Relaxed structures: Ga4Al2P3As3

One point defect at a time was put into Ga4Al2P3As3: P-on-Al antisite (next to 4 P); Al-on-P antisite (site 3 of 3); P-on-As antisite (site 3 of 3). The perfect cell has 36 atoms. Its lattice was held, and the atoms relaxed.

Ga4Al2P3As3 (P3m1), relaxed in LDA (GPAW):
{"group": "P3m1", "cell": {"a": 3.901, "c": 19.282}, "sites": [["Al", "1c", "2/3", "1/3", 0.0025], ["Al", "1c", "2/3", "1/3", 0.327], ["As", "1b", "1/3", "2/3", 0.3712], ["As", "1b", "1/3", "2/3", 0.7131], ["As", "1c", "2/3", "1/3", 0.5422], ["Ga", "1b", "1/3", "2/3", 0.1641], ["Ga", "1b", "1/3", "2/3", 0.4977], ["Ga", "1b", "1/3", "2/3", 0.8398], ["Ga", "1c", "2/3", "1/3", 0.6687], ["P", "1b", "1/3", "2/3", 0.0413], ["P", "1c", "2/3", "1/3", 0.2045], ["P", "1c", "2/3", "1/3", 0.8798]]}

A neutral P-on-Al antisite (next to 4 P) in Ga4Al2P3As3 (P3m1), 36-atom cell, relaxed in r2SCAN (VASP):
{"group": "P31m", "cell": {"a": 6.793, "c": 19.397}, "sites": [["Al", "1a", 0, 0, 0.3253], ["Al", "2b", "1/3", "2/3", 0.0016], ["Al", "2b", "1/3", "2/3", 0.3258], ["As", "1a", 0, 0, 0.5418], ["As", "2b", "1/3", "2/3", 0.5429], ["As", "3c", 0, 0.6667, 0.3706], ["As", "3c", 0, 0.6688, 0.7144], ["Ga", "1a", 0, 0, 0.6683], ["Ga", "2b", "1/3", "2/3", 0.6701], ["Ga", "3c", 0, 0.6654, 0.1624], ["Ga", "3c", 0, 0.6661, 0.4976], ["Ga", "3c", 0, 0.6665, 0.8418], ["P", "1a", 0, 0, 0.006], ["P", "1a", 0, 0, 0.2019], ["P", "1a", 0, 0, 0.8844], ["P", "2b", "1/3", "2/3", 0.203], ["P", "2b", "1/3", "2/3", 0.8798], ["P", "3c", 0, 0.6544, 0.0405]]}

A neutral P-on-Al antisite (next to 4 P) in Ga4Al2P3As3 (P3m1), 36-atom cell, relaxed in PBEsol (VASP):
{"group": "P31m", "cell": {"a": 6.785, "c": 19.374}, "sites": [["Al", "1a", 0, 0, 0.3249], ["Al", "2b", "1/3", "2/3", 0.0016], ["Al", "2b", "1/3", "2/3", 0.3251], ["As", "1a", 0, 0, 0.5419], ["As", "2b", "1/3", "2/3", 0.5432], ["As", "3c", 0, 0.6665, 0.3706], ["As", "3c", 0, 0.6691, 0.715], ["Ga", "1a", 0, 0, 0.6684], ["Ga", "2b", "1/3", "2/3", 0.6705], ["Ga", "3c", 0, 0.6658, 0.4977], ["Ga", "3c", 0, 0.6659, 0.1621], ["Ga", "3c", 0, 0.6669, 0.8424], ["P", "1a", 0, 0, 0.0064], ["P", "1a", 0, 0, 0.2015], ["P", "1a", 0, 0, 0.885], ["P", "2b", "1/3", "2/3", 0.2019], ["P", "2b", "1/3", "2/3", 0.8798], ["P", "3c", 0, 0.6582, 0.0401]]}

A neutral P-on-Al antisite (next to 4 P) in Ga4Al2P3As3 (P3m1), 36-atom cell, relaxed in LDA (GPAW):
{"group": "P31m", "cell": {"a": 6.757, "c": 19.282}, "sites": [["Al", "1a", 0, 0, 0.3254], ["Al", "2b", "1/3", "2/3", 0.0016], ["Al", "2b", "1/3", "2/3", 0.3256], ["As", "1a", 0, 0, 0.5417], ["As", "2b", "1/3", "2/3", 0.5431], ["As", "3c", 0, 0.6666, 0.3704], ["As", "3c", 0, 0.6692, 0.7147], ["Ga", "1a", 0, 0, 0.6682], ["Ga", "2b", "1/3", "2/3", 0.6703], ["Ga", "3c", 0, 0.6658, 0.4975], ["Ga", "3c", 0, 0.6659, 0.1623], ["Ga", "3c", 0, 0.6673, 0.842], ["P", "1a", 0, 0, 0.0068], ["P", "1a", 0, 0, 0.2021], ["P", "1a", 0, 0, 0.8855], ["P", "2b", "1/3", "2/3", 0.2026], ["P", "2b", "1/3", "2/3", 0.88], ["P", "3c", 0, 0.6576, 0.0398]]}

A neutral Al-on-P antisite (site 3 of 3) in Ga4Al2P3As3 (P3m1), 36-atom cell, spin-polarized, relaxed in r2SCAN (VASP):
{"group": "P31m", "cell": {"a": 6.793, "c": 19.397}, "sites": [["Al", "1a", 0, 0, 0.0028], ["Al", "1a", 0, 0, 0.2021], ["Al", "1a", 0, 0, 0.3377], ["Al", "2b", "1/3", "2/3", 0.0007], ["Al", "2b", "1/3", "2/3", 0.3254], ["As", "1a", 0, 0, 0.5421], ["As", "2b", "1/3", "2/3", 0.5435], ["As", "3c", 0, 0.6609, 0.3727], ["As", "3c", 0, 0.6672, 0.713], ["Ga", "1a", 0, 0, 0.6688], ["Ga", "2b", "1/3", "2/3", 0.6696], ["Ga", "3c", 0, 0.6535, 0.1625], ["Ga", "3c", 0, 0.6648, 0.4992], ["Ga", "3c", 0, 0.6674, 0.8397], ["P", "1a", 0, 0, 0.8798], ["P", "2b", "1/3", "2/3", 0.2035], ["P", "2b", "1/3", "2/3", 0.8782], ["P", "3c", 0, 0.6639, 0.0399]]}

A neutral Al-on-P antisite (site 3 of 3) in Ga4Al2P3As3 (P3m1), 36-atom cell, spin-polarized, relaxed in PBEsol (VASP) (doubtful):
{"group": "P31m", "cell": {"a": 6.785, "c": 19.374}, "sites": [["Al", "1a", 0, 0, 0.0029], ["Al", "1a", 0, 0, 0.2063], ["Al", "1a", 0, 0, 0.3365], ["Al", "2b", "1/3", "2/3", 0.3257], ["Al", "2b", "1/3", "2/3", 0.9997], ["As", "1a", 0, 0, 0.5414], ["As", "2b", "1/3", "2/3", 0.5447], ["As", "3c", 0, 0.6607, 0.3739], ["As", "3c", 0, 0.6684, 0.7132], ["Ga", "1a", 0, 0, 0.6676], ["Ga", "2b", "1/3", "2/3", 0.6706], ["Ga", "3c", 0, 0.6564, 0.161], ["Ga", "3c", 0, 0.6628, 0.4998], ["Ga", "3c", 0, 0.6683, 0.8397], ["P", "1a", 0, 0, 0.8797], ["P", "2b", "1/3", "2/3", 0.2029], ["P", "2b", "1/3", "2/3", 0.8773], ["P", "3c", 0, 0.6634, 0.039]]}

A neutral Al-on-P antisite (site 3 of 3) in Ga4Al2P3As3 (P3m1), 36-atom cell, spin-polarized, relaxed in LDA (GPAW) (doubtful):
{"group": "P31m", "cell": {"a": 6.757, "c": 19.282}, "sites": [["Al", "1a", 0, 0, 0.0027], ["Al", "1a", 0, 0, 0.2075], ["Al", "1a", 0, 0, 0.3371], ["Al", "2b", "1/3", "2/3", 0.3263], ["Al", "2b", "1/3", "2/3", 0.9998], ["As", "1a", 0, 0, 0.5413], ["As", "2b", "1/3", "2/3", 0.5446], ["As", "3c", 0, 0.6607, 0.3737], ["As", "3c", 0, 0.6684, 0.713], ["Ga", "1a", 0, 0, 0.6674], ["Ga", "2b", "1/3", "2/3", 0.6705], ["Ga", "3c", 0, 0.6583, 0.1611], ["Ga", "3c", 0, 0.6628, 0.4997], ["Ga", "3c", 0, 0.6682, 0.8393], ["P", "1a", 0, 0, 0.8799], ["P", "2b", "1/3", "2/3", 0.2036], ["P", "2b", "1/3", "2/3", 0.8776], ["P", "3c", 0, 0.6635, 0.0385]]}

A neutral P-on-As antisite (site 3 of 3) in Ga4Al2P3As3 (P3m1), 36-atom cell, relaxed in r2SCAN (VASP):
{"group": "P31m", "cell": {"a": 6.793, "c": 19.397}, "sites": [["Al", "1a", 0, 0, 0.0025], ["Al", "1a", 0, 0, 0.3267], ["Al", "2b", "1/3", "2/3", 0.002], ["Al", "2b", "1/3", "2/3", 0.3282], ["As", "2b", "1/3", "2/3", 0.542], ["As", "3c", 0, 0.6682, 0.3723], ["As", "3c", 0, 0.6684, 0.712], ["Ga", "1a", 0, 0, 0.6651], ["Ga", "2b", "1/3", "2/3", 0.6685], ["Ga", "3c", 0, 0.6661, 0.1645], ["Ga", "3c", 0, 0.6676, 0.8391], ["Ga", "3c", 0, 0.6751, 0.4991], ["P", "1a", 0, 0, 0.2043], ["P", "1a", 0, 0, 0.5419], ["P", "1a", 0, 0, 0.8797], ["P", "2b", "1/3", "2/3", 0.2053], ["P", "2b", "1/3", "2/3", 0.879], ["P", "3c", 0, 0.6663, 0.0417]]}

A neutral P-on-As antisite (site 3 of 3) in Ga4Al2P3As3 (P3m1), 36-atom cell, relaxed in PBEsol (VASP):
{"group": "P31m", "cell": {"a": 6.785, "c": 19.374}, "sites": [["Al", "1a", 0, 0, 0.0027], ["Al", "1a", 0, 0, 0.3262], ["Al", "2b", "1/3", "2/3", 0.0019], ["Al", "2b", "1/3", "2/3", 0.3279], ["As", "2b", "1/3", "2/3", 0.5421], ["As", "3c", 0, 0.6683, 0.3725], ["As", "3c", 0, 0.6686, 0.7122], ["Ga", "1a", 0, 0, 0.6651], ["Ga", "2b", "1/3", "2/3", 0.6687], ["Ga", "3c", 0, 0.666, 0.1643], ["Ga", "3c", 0, 0.6678, 0.8394], ["Ga", "3c", 0, 0.6755, 0.4993], ["P", "1a", 0, 0, 0.2036], ["P", "1a", 0, 0, 0.5421], ["P", "1a", 0, 0, 0.8797], ["P", "2b", "1/3", "2/3", 0.2048], ["P", "2b", "1/3", "2/3", 0.8788], ["P", "3c", 0, 0.6661, 0.0417]]}

A neutral P-on-As antisite (site 3 of 3) in Ga4Al2P3As3 (P3m1), 36-atom cell, relaxed in LDA (GPAW):
{"group": "P31m", "cell": {"a": 6.757, "c": 19.282}, "sites": [["Al", "1a", 0, 0, 0.0027], ["Al", "1a", 0, 0, 0.3267], ["Al", "2b", "1/3", "2/3", 0.002], ["Al", "2b", "1/3", "2/3", 0.3282], ["As", "2b", "1/3", "2/3", 0.542], ["As", "3c", 0, 0.6682, 0.3722], ["As", "3c", 0, 0.6684, 0.7121], ["Ga", "1a", 0, 0, 0.6653], ["Ga", "2b", "1/3", "2/3", 0.6685], ["Ga", "3c", 0, 0.666, 0.1644], ["Ga", "3c", 0, 0.6677, 0.8391], ["Ga", "3c", 0, 0.6744, 0.499], ["P", "1a", 0, 0, 0.2043], ["P", "1a", 0, 0, 0.542], ["P", "1a", 0, 0, 0.8799], ["P", "2b", "1/3", "2/3", 0.2054], ["P", "2b", "1/3", "2/3", 0.8791], ["P", "3c", 0, 0.6662, 0.0413]]}
